Computed properties of ZnCdSn2As4 (I-4)

ZnCdSn2As4 was modelled from CdSnAs2 (I-42d) by replacing 50% of the Cd by Zn in an ordered pattern.

How was it computed?
Structure relaxed by PBEsol in the program GPAW. Also run on that structure: the hybrid HSE06 (VASP). Relaxed separately: PBEsol+D3(BJ)+U (VASP; U = 7.5 eV on Zn d) and the machine-learned potential MACE-MPA-0.

Computing times, on virtual CPUs of a shared Intel Xeon server
Method | k-points | One run
PBEsol (GPAW) | 6×6×6 | 3.5 min on 2 CPUs
PBEsol+D3(BJ)+U (VASP) | 6×6×6 | not given
r2SCAN (VASP) | 6×6×6 | not given
HSE06 (VASP) | 3×3×3 | not given
MACE-MPA-0 | n/a | under 1 s on 1 CPU
One run is the wall time to compute the 8-atom cell from scratch, at fixed geometry with those k-points, plus any analysis of its bands, orbitals and charges, which differs between methods.

Where are the atoms?
Tetragonal, I-4 (No. 82), with a = 5.959 Å, c = 11.895 Å
As 8g (0.262, 0.262, 0.3799)
Zn 2a (0, 0, 0)
Cd 2c (0, 1/2, 1/4)
Sn 2d (1/2, 0, 1/4), 2b (0, 0, 1/2)

Zn has 4 As at 2.46 Å; Cd has 4 As at 2.61 Å; Sn has 4 As at 2.62 to 2.63 Å.

What does the calculation predict?
Property | PBEsol | HSE06 | PBEsol+D3(BJ)+U | MACE-MPA-0
Band gap (eV) | 0.00 | 0.52 | 0.00 | n/a
Formation energy (eV/atom) | −0.116 | n/a | n/a | −0.162
Volume per atom (Å³) | 26.40 | n/a | 25.55 | 27.77
Bulk modulus (GPa) | 59 | n/a | n/a | 54
Shear modulus (GPa) | 28 | n/a | n/a | 19
Debye temperature from elasticity (K) | 249 | n/a | n/a | 208

It has no band gap in PBEsol.

What is known of its stability?
At 0 K, PBEsol finds no imaginary vibration at the zone centre, though local-orbital rev-vdW-DF2 in the program CP2K finds it unstable, with imaginary vibration at the zone centre (down to 29i cm⁻¹). Its PBEsol energy of mixing from CdSnAs2 and ZnSnAs2 in the I-42d structure is +5 meV/atom.